Relaxed structures: K2NaAlP2

In K2NaAlP2, one K atom in 8 was replaced by Sr, Cs or Ba. All runs used one cell of 24 atoms, in which the atoms and the lattice relaxed.

K2NaAlP2 (Ibam), relaxed in r2SCAN:
{"group": "Ibam", "cell": {"a": 6.604, "b": 14.573, "c": 6.277}, "sites": [["Al", "4b", 0, 0.5, 0.25], ["K", "8j", 0.239, 0.1761, 0.5], ["Na", "4a", 0, 0, 0.25], ["P", "8j", 0.1981, 0.4088, 0.5]]}

K2NaAlP2 (Ibam), relaxed in PBEsol:
{"group": "Ibam", "cell": {"a": 6.577, "b": 14.485, "c": 6.245}, "sites": [["Al", "4a", 0, 0, 0.25], ["K", "8j", 0.242, 0.3237, 0], ["Na", "4b", 0, 0.5, 0.25], ["P", "8j", 0.1983, 0.0926, 0]]}

K2NaAlP2 (Ibam), relaxed in r2SCAN+rVV10:
{"group": "Ibam", "cell": {"a": 6.559, "b": 14.483, "c": 6.253}, "sites": [["Al", "4b", 0, 0.5, 0.25], ["K", "8j", 0.2362, 0.1764, 0.5], ["Na", "4a", 0, 0, 0.25], ["P", "8j", 0.1989, 0.4079, 0.5]]}

Sr substituting for K in K2NaAlP2 (Ibam), 1 in 8, spin-polarized, relaxed in r2SCAN:
24
Lattice="3.3798 7.2904 3.146 -3.2777 7.2509 -3.1601 -6.6196 -0.0522 6.2658" pbc="T T T"
Na -3.317 7.137 -1.63
P -5.223 8.542 -0.07
K -1.61 2.619 0.016
P -1.271 6.008 -0.011
Sr -1.604 9.66 0.024
Al -6.576 7.274 1.544
Na -3.293 7.216 1.588
Al 0.085 7.217 1.598
K -4.979 2.525 3.107
P 1.385 5.8 3.104
P -5.271 5.931 3.118
P -1.227 8.581 3.104
K -4.846 9.854 3.102
K -1.649 4.663 3.19
P -7.918 8.59 3.17
K -1.584 11.944 3.157
Al -6.568 7.225 4.673
Al 0.088 7.239 4.683
Na -3.258 7.303 4.692
K -4.844 4.694 6.212
K -4.888 11.952 6.224
P -1.269 6.03 6.298
P -5.303 8.589 6.273
Na -3.268 7.275 7.855

Sr substituting for K in K2NaAlP2 (Ibam), 1 in 8, spin-polarized, relaxed in PBEsol:
24
Lattice="3.3695 7.2171 3.1306 -3.2653 7.1666 -3.1206 -6.6387 -0.042 6.255" pbc="T T T"
Na -3.316 7.087 -1.585
K -1.622 2.588 0.016
P -1.28 5.919 0.001
P -5.24 8.492 -0.015
Sr -1.497 9.592 0.017
Al 0.074 7.131 1.596
Al -6.585 7.189 1.575
Na -3.296 7.158 1.586
K -4.989 2.503 3.129
P 1.351 5.724 3.129
P -5.265 5.849 3.131
P -1.247 8.542 3.071
K -4.904 9.753 3.122
K -1.673 4.633 3.156
P -7.928 8.504 3.192
K -1.582 11.84 3.184
Al -6.576 7.132 4.682
Na -3.265 7.23 4.686
Al 0.059 7.189 4.674
K -4.895 4.639 6.211
K -4.868 11.818 6.243
P -1.282 5.938 6.265
P -5.3 8.491 6.274
Na -3.29 7.16 7.843

Sr substituting for K in K2NaAlP2 (Ibam), 1 in 8, spin-polarized, relaxed in r2SCAN+rVV10:
24
Lattice="3.3404 7.2429 3.1375 -3.251 7.2068 -3.1464 -6.5612 -0.0442 6.2513" pbc="T T T"
Na -3.291 7.089 -1.628
P -5.159 8.513 -0.06
K -1.571 2.607 0.012
P -1.275 5.952 -0.009
Sr -1.633 9.606 0.021
Al -6.516 7.236 1.547
Na -3.266 7.169 1.593
Al 0.073 7.17 1.593
K -4.957 2.516 3.105
P 1.363 5.742 3.099
P -5.222 5.884 3.119
P -1.23 8.546 3.096
K -4.79 9.805 3.109
K -1.676 4.64 3.18
P -7.858 8.553 3.163
K -1.546 11.875 3.158
Al -6.518 7.185 4.667
Al 0.082 7.198 4.671
Na -3.236 7.266 4.684
K -4.784 4.67 6.197
K -4.876 11.877 6.213
P -1.267 5.983 6.281
P -5.26 8.553 6.261
Na -3.25 7.231 7.837

Cs substituting for K in K2NaAlP2 (Ibam), 1 in 8, relaxed in r2SCAN:
24
Lattice="3.2983 7.3951 3.1485 -3.3371 7.4119 -3.1466 -6.6358 0.0184 6.2955" pbc="T T T"
Na -3.322 7.404 -1.567
K -1.607 2.567 -0.004
P -1.316 6.057 0.01
P -5.355 8.74 0.016
Cs -1.885 10.129 -0.007
Al -6.657 7.393 1.565
Na -3.337 7.396 1.582
Al -0.014 7.427 1.575
K -1.734 4.839 3.148
P -5.339 6.06 3.147
P -7.948 8.725 3.125
K -5.031 2.605 3.153
P 1.308 6.175 3.152
P -1.342 8.741 3.173
K -4.944 9.994 3.154
K -1.63 12.219 3.167
Al -6.643 7.404 4.717
Na -3.331 7.399 4.724
Al -0.028 7.416 4.737
K -4.92 4.833 6.278
P -1.327 6.03 6.288
P -5.321 8.733 6.282
K -5.053 12.208 6.297
Na -3.317 7.408 7.857

Cs substituting for K in K2NaAlP2 (Ibam), 1 in 8, relaxed in PBEsol:
24
Lattice="3.282 7.3339 3.1307 -3.3227 7.3519 -3.1295 -6.6046 0.0189 6.2601" pbc="T T T"
Na -3.311 7.339 -1.563
K -1.615 2.557 -0.003
P -1.315 5.99 0.008
P -5.322 8.693 0.014
Cs -1.85 10.022 -0.006
Al -6.627 7.338 1.556
Na -3.324 7.334 1.574
Al -0.016 7.366 1.565
K -4.988 2.59 3.135
K -1.709 4.791 3.131
P -5.316 5.995 3.129
P 1.296 6.09 3.132
P -7.915 8.683 3.11
K -4.937 9.922 3.134
K -1.645 12.115 3.148
P -1.337 8.694 3.152
Al -6.615 7.348 4.692
Na -3.316 7.341 4.697
Al -0.028 7.356 4.71
K -4.918 4.789 6.243
P -5.295 8.686 6.248
P -1.324 5.966 6.253
K -5.014 12.103 6.26
Na -3.304 7.348 7.815

Cs substituting for K in K2NaAlP2 (Ibam), 1 in 8, relaxed in r2SCAN+rVV10:
24
Lattice="3.279 7.3426 3.1358 -3.3095 7.3557 -3.1338 -6.5889 0.0147 6.27" pbc="T T T"
Na -3.293 7.353 -1.557
K -1.574 2.554 -0.004
P -1.307 5.997 0.011
P -5.312 8.689 0.017
Cs -1.881 10.06 -0.007
Al -6.607 7.334 1.558
Na -3.31 7.339 1.576
Al -0.01 7.375 1.568
K -5.018 2.593 3.139
K -1.734 4.79 3.135
P -5.293 5.997 3.134
P 1.311 6.124 3.14
P -7.894 8.672 3.112
K -4.883 9.923 3.141
K -1.591 12.12 3.149
P -1.336 8.692 3.16
Al -6.592 7.345 4.698
Na -3.304 7.339 4.704
Al -0.025 7.364 4.719
K -4.863 4.781 6.257
P -1.319 5.969 6.261
P -5.274 8.682 6.255
K -5.036 12.11 6.273
Na -3.289 7.354 7.823

Ba substituting for K in K2NaAlP2 (Ibam), 1 in 8, spin-polarized, relaxed in r2SCAN:
24
Lattice="3.3473 7.3459 3.1559 -3.3076 7.3174 -3.1311 -6.6702 -0.0069 6.3031" pbc="T T T"
Na -3.348 7.225 -1.566
K -1.592 2.587 -0.001
P -1.301 6.016 0.023
P -5.293 8.692 0.014
Ba -1.588 9.901 -0.05
Al -6.64 7.346 1.584
Al 0.039 7.273 1.614
Na -3.326 7.352 1.605
P -1.279 8.703 3.112
K -5.061 2.545 3.171
K -1.767 4.784 3.191
P -5.311 6.01 3.154
P 1.293 5.955 3.207
P -8.001 8.6 3.193
K -5.016 9.978 3.197
K -1.62 12.104 3.24
Al -6.637 7.272 4.732
Na -3.306 7.392 4.721
Al 0.018 7.377 4.732
K -4.901 4.77 6.236
P -1.298 6.092 6.29
P -5.333 8.603 6.333
K -4.958 12.072 6.295
Na -3.341 7.228 7.906

Ba substituting for K in K2NaAlP2 (Ibam), 1 in 8, spin-polarized, relaxed in PBEsol:
24
Lattice="3.332 7.2587 3.1321 -3.283 7.2374 -3.1337 -6.6249 -0.0225 6.2763" pbc="T T T"
Na -3.321 7.129 -1.607
K -1.623 2.6 0.001
P -1.298 5.953 -0.001
P -5.208 8.578 -0.003
Ba -1.652 9.713 -0.003
Na -3.307 7.192 1.605
Al 0.043 7.197 1.587
Al -6.585 7.264 1.575
K -4.963 2.528 3.142
P 1.317 5.819 3.133
P -5.281 5.908 3.143
P -1.271 8.588 3.099
K -4.933 9.84 3.14
K -1.718 4.707 3.169
P -7.928 8.566 3.172
K -1.616 11.948 3.193
Al -6.591 7.204 4.696
Na -3.287 7.299 4.704
Al 0.043 7.258 4.691
K -4.904 4.699 6.209
K -4.913 11.917 6.245
P -1.292 5.988 6.27
P -5.316 8.567 6.285
Na -3.308 7.221 7.851

Ba substituting for K in K2NaAlP2 (Ibam), 1 in 8, spin-polarized, relaxed in r2SCAN+rVV10:
24
Lattice="3.3143 7.2917 3.1464 -3.2797 7.2672 -3.1256 -6.6052 -0.0065 6.2838" pbc="T T T"
Na -3.315 7.172 -1.574
K -1.557 2.579 -0.004
P -1.3 5.962 0.021
P -5.225 8.638 0.009
Ba -1.625 9.827 -0.036
Al 0.037 7.224 1.606
Al -6.578 7.295 1.578
Na -3.296 7.282 1.606
P -5.261 5.952 3.146
P -1.275 8.648 3.108
K -5.027 2.537 3.157
K -1.772 4.745 3.179
P 1.292 5.893 3.186
P -7.929 8.564 3.176
K -4.934 9.907 3.179
K -1.577 12.015 3.23
Al -6.579 7.228 4.714
Na -3.279 7.339 4.709
Al 0.021 7.319 4.716
K -4.839 4.729 6.215
P -1.292 6.027 6.274
P -5.284 8.571 6.308
K -4.944 11.98 6.276
Na -3.308 7.196 7.876
